Cd2ZnHg5S6Se2 (P1)

This crystal was derived from MgZn3S3Se (Cm; itself made from ZnS by substitution) by replacing Mg by Cd, then replacing 83.3% of the Zn by Hg in an ordered pattern.

PBEsol: plane-wave DFT (VASP), gave the structure
HSE06: hybrid DFT (VASP), at the PBEsol geometry
MACE-MPA-0: machine-learned potential, relaxed for itself

Computing times, on virtual CPUs of a shared Intel Xeon server
Method | k-points | One run
PBEsol (VASP) | 4×4×4 | 3.2 min on 6 CPUs
r2SCAN (VASP) | 4×4×4 | 7.3 min on 12 CPUs
HSE06 (VASP) | 2×2×2 | 4.2 min on 16 CPUs
MACE-MPA-0 | n/a | under 1 s on 1 CPU
One run is the wall time to compute the 16-atom cell from scratch, at fixed geometry with those k-points, plus any analysis of its bands, orbitals and charges, which differs between methods. Semilocal runs correct the energies, forces and stresses of HSE06 (VASP) for a coarse k-mesh, and a single run's time leaves them out.

Spin-orbit coupling is left out of the properties listed below, though the crystal holds Hg. The formation energy's elemental references include the S8 molecule. The HSE06 k-mesh is coarse, which can put its gap about 0.1 eV off.

The crystal is triclinic (P1). Its primitive cell in fractional coordinates:
a, b, c = 7.96, 7.96, 8.292 Å; α, β, γ = 105.15°, 75°, 62.68°
Cd 0.9259 0.573 0.1651
Cd 0.9177 0.561 0.6569
S 0.6207 0.2698 0.1771
S 0.6273 0.2764 0.648
S 0.0135 0.3367 0.3273
S 0.0272 0.3507 0.8334
S 0.0913 0.7613 0.6665
S 0.081 0.7918 0.1778
Hg 0.3181 0.6656 0.3366
Hg 0.3166 0.6726 0.8386
Hg 0.4189 0.0989 0.174
Hg 0.4289 0.1055 0.6652
Hg 0.8395 0.1618 0.8341
Zn 0.837 0.165 0.3306
Se 0.5198 0.8499 0.3349
Se 0.5167 0.8598 0.8336

Method | Band gap (eV) | Formation energy (eV/atom) | Volume per atom (Å³) | Bulk modulus (GPa)
PBEsol | 0.00 | −0.342 | 25.26 | n/a
HSE06 | 0.91 | n/a | n/a | n/a
MACE-MPA-0 | n/a | −0.340 | 26.81 | 46

It has no band gap in PBEsol.

At 0 K, MACE-MPA-0 finds no imaginary vibration at the zone centre. Its PBEsol energy of mixing from CdZn3S3Se and CdHg3S3Se in the Cm structure is +7 meV/atom.